Crystal record: Co2NiCu5 (P3m1)

This crystal was built from Co2AgCu5 (P3m1; itself made from Cu by substitution) by replacing Ag by Ni.

Method
r2SCAN: meta-GGA DFT, gave the structure
HSE06: hybrid DFT, relaxed for itself
PBEsol: plane-wave DFT, relaxed for itself

Computing times, on virtual CPUs of a shared AMD EPYC server
Method | k-points | One run
r2SCAN | 15×15×2 | 3 min on 1 CPU
PBEsol | 15×15×2 | 2 min on 1 CPU
r2SCAN (second run) | 15×15×2 | 2.4 min on 1 CPU
HSE06 | 12×12×2 | 1.8 min on 8 CPUs
HISS | 12×12×2 | 2.3 min on 8 CPUs
One run is the wall time to compute the 8-atom cell from scratch, at fixed geometry with those k-points, plus any analysis of its bands, orbitals and charges, which differs between methods.

r2SCAN tends to overstate a metal's moments. HSE06 tends to make a metal's bands too wide and its moments too large, so a GGA is often nearer to measurement. The spins were started parallel, and another order may lie lower.

Structure
data_Co2NiCu5
_symmetry_space_group_name_H-M 'P3m1'
_symmetry_Int_Tables_number 156
_cell_length_a 2.487
_cell_length_b 2.487
_cell_length_c 16.742
_cell_angle_alpha 90
_cell_angle_beta 90
_cell_angle_gamma 120
loop_
_atom_site_label
_atom_site_fract_x
_atom_site_fract_y
_atom_site_fract_z
Co1 0.3333 0.6667 0.5618
Co2 0.3333 0.6667 0.8146
Cu1 0.6667 0.3333 0.1853
Cu2 0.3333 0.6667 0.3104
Cu3 0.6667 0.3333 0.4359
Cu4 0.6667 0.3333 0.6882
Cu5 0.6667 0.3333 0.9406
Ni1 0.3333 0.6667 0.0632

Properties
Method | Formation energy (eV/atom) | Spin moment per atom (μB) | Volume per atom (Å³) | Bulk modulus (GPa)
r2SCAN | 0.073 | 0.50 | 11.21 | 178
HSE06 | 0.020 | 0.61 | 11.84 | n/a
PBEsol | 0.089 | 0.40 | 10.96 | 189

It has no band gap in r2SCAN, and the states at the Fermi level are mainly Co d and Ni d. It has none in HSE06 or HISS either.

Stability
At 0 K, PBEsol finds no imaginary vibration at the zone centre. In r2SCAN it is unstable against its elements.